Relaxed structures: Mn2SbPSe6

In a sheet of Mn2SbPSe6, every Mn atom was replaced by Fe or Cu. Each began in the structure of Mn2SbPSe6, and the atoms and the in-plane lattice relaxed within its symmetry.

A sheet of Mn2SbPSe6, spin-polarized, not the ground state, relaxed in PBEsol (GPAW):
10
Lattice="6.3897 0 0 -3.1948 5.5336 0 0 0 16.7474" pbc="T T F"
Se -1.033 1.9 6.55
Se 2.066 3.689 6.55
Se -1.033 5.479 6.55
P 0 3.689 7.443
Mn 0 0 8.03
Mn 3.195 1.845 8.03
Se 4.513 0.438 9.611
Se 1.318 1.406 9.611
Se 3.754 3.689 9.611
Sb 0 3.689 10.104

A sheet of Fe2SbPSe6, spin-polarized, relaxed in PBEsol (GPAW):
10
Lattice="6.2265 0 0 -3.1133 5.3923 0 0 0 16.5812" pbc="T T F"
Se 2.042 0.058 6.675
Se 5.155 1.739 6.675
Se 2.142 3.595 6.675
P 0 3.595 7.413
Fe 0 0 8.021
Fe 3.113 1.797 8.021
Se 4.442 0.504 9.434
Se 1.329 1.293 9.434
Se 3.568 3.595 9.434
Sb 0 3.595 10.016

A sheet of Cu2SbPSe6, unstable to distortion according to a learned potential, relaxed in PBEsol (GPAW):
10
Lattice="6.2411 0 0 -3.1205 5.4049 0 0 0 16.5403" pbc="T T F"
Se -1.033 1.814 6.519
Se 2.066 3.603 6.519
Se -1.033 5.392 6.519
P 0 3.603 7.34
Cu 0 0 7.954
Cu 3.121 1.802 7.954
Se 4.438 0.481 9.603
Se 1.318 1.321 9.603
Se 3.606 3.603 9.603
Sb 0 3.603 9.994

A sheet of Fe2SbPSe6, held on the lattice of Mn2SbPSe6, spin-polarized, relaxed in PBEsol (GPAW):
10
Lattice="6.3897 0 0 -3.1948 5.5336 0 0 0 16.7474" pbc="T T F"
Se 2.098 0.055 6.743
Se 5.293 1.789 6.743
Se 2.193 3.689 6.743
P 0 3.689 7.411
Fe 0 0 8.08
Fe 3.195 1.845 8.08
Se 4.545 0.493 9.437
Se 1.35 1.351 9.437
Se 3.69 3.689 9.437
Sb 0 3.689 9.98
